Computed properties of W2Ni2CS (Pmn21)

This crystal was built from W2Co2CS (Pmn21; itself made from CoWP by substitution) by replacing Co by Ni.

We optimised the atoms and lattice with plane-wave PBE in VASP, keeping the symmetry. For comparison we relaxed it with the machine-learned potential SevenNet-0.

Computing times, on virtual CPUs of a shared server
Method | k-points | One run
PBE (VASP) | 8×6×5 | 3.5 min on 8 CPUs
r2SCAN (VASP) | 8×6×5 | 4.6 min on 12 CPUs
SevenNet-0 | n/a | under 1 s on 1 CPU
One run is the wall time to compute the 12-atom cell from scratch, at fixed geometry with those k-points, plus any analysis of its bands, orbitals and charges, which differs between methods.

A machine-learned potential finds that this structure, once disturbed, distorts and gains at least 94 meV per atom. The properties listed below are for a state with no moment on Ni. The formation energy's elemental references include diamond-cubic C and the S8 molecule. The density of states is a broadened average over interpolated bands, and can be 20% or more from the value at the Fermi level itself.

data_W2Ni2CS
_symmetry_space_group_name_H-M 'Pmn21'
_symmetry_Int_Tables_number 31
_cell_length_a 4.016
_cell_length_b 5.15
_cell_length_c 7.042
_cell_angle_alpha 90
_cell_angle_beta 90
_cell_angle_gamma 90
loop_
_atom_site_label
_atom_site_fract_x
_atom_site_fract_y
_atom_site_fract_z
C1 0 0.077 0.1399
S1 0 0.546 0.3533
Ni1 0 0.1411 0.4091
Ni2 0 0.7097 0.0738
W1 0 0.1962 0.8652
W2 0 0.737 0.6586

At 0 K, SevenNet-0 finds it unstable, with imaginary vibration at the zone centre (down to 60i cm⁻¹). In PBE it is unstable against its elements.

Property | Method and value
Formation energy (eV/atom) | PBE gives 0.208, SevenNet-0 gives 0.124
Volume per atom (Å³) | PBE gives 12.14, SevenNet-0 gives 11.80
Density of states within 0.4 eV of E_F (states/eV per atom) | PBE gives 0.55

It has no band gap in PBE, and the states at the Fermi level are mainly W d and Ni d.